Monoclinic Nb2NiPt from first principles

This crystal was built from NbPt (Pmma) by making a 2 + 2 superlattice of Pt and Ni (100) planes.

The geometry is from r2SCAN (VASP, 450 eV cutoff) under symmetry constraints. Values from the machine-learned potential PET-OMat-S follow a separate relaxation.

Computing times, on virtual CPUs of a shared Intel Xeon server
Method | k-points | One run
r2SCAN (VASP) | 13×7×4 | not given
r2SCAN (GPAW) | 13×7×4 | 7.2 min on 8 CPUs
PET-OMat-S | n/a | under 1 s on 1 CPU
One run is the wall time to compute the 8-atom cell from scratch, at fixed geometry with those k-points, plus any analysis of its bands, orbitals and charges, which differs between methods.

The properties listed below are for a state with no moment on Ni. The density of states is a broadened average over interpolated bands, and can be 20% or more from the value at the Fermi level itself.

The crystal is monoclinic (P2/m). Its primitive cell in extended XYZ format, in Å:
8
Lattice="2.7596 0 0 0 4.926 -0.0174 0 -0.0318 8.9597" pbc="T T T"
Nb 0 0.96 3.471
Nb 0 0.855 7.75
Nb 0 4.039 1.193
Nb 0 3.934 5.472
Ni 1.38 3.282 3.342
Ni 1.38 1.612 5.601
Pt 1.38 3.278 7.802
Pt 1.38 1.617 1.14

Method | Formation energy (eV/atom) | Volume per atom (Å³) | Density of states within 0.4 eV of E_F (states/eV per atom)
r2SCAN | −0.390 | 15.22 | 0.89
PET-OMat-S | −0.371 | 15.57 | n/a

It has no band gap in r2SCAN, and the states at the Fermi level are mainly Nb d and Ni d.

At 0 K, PET-OMat-S finds it unstable against strain.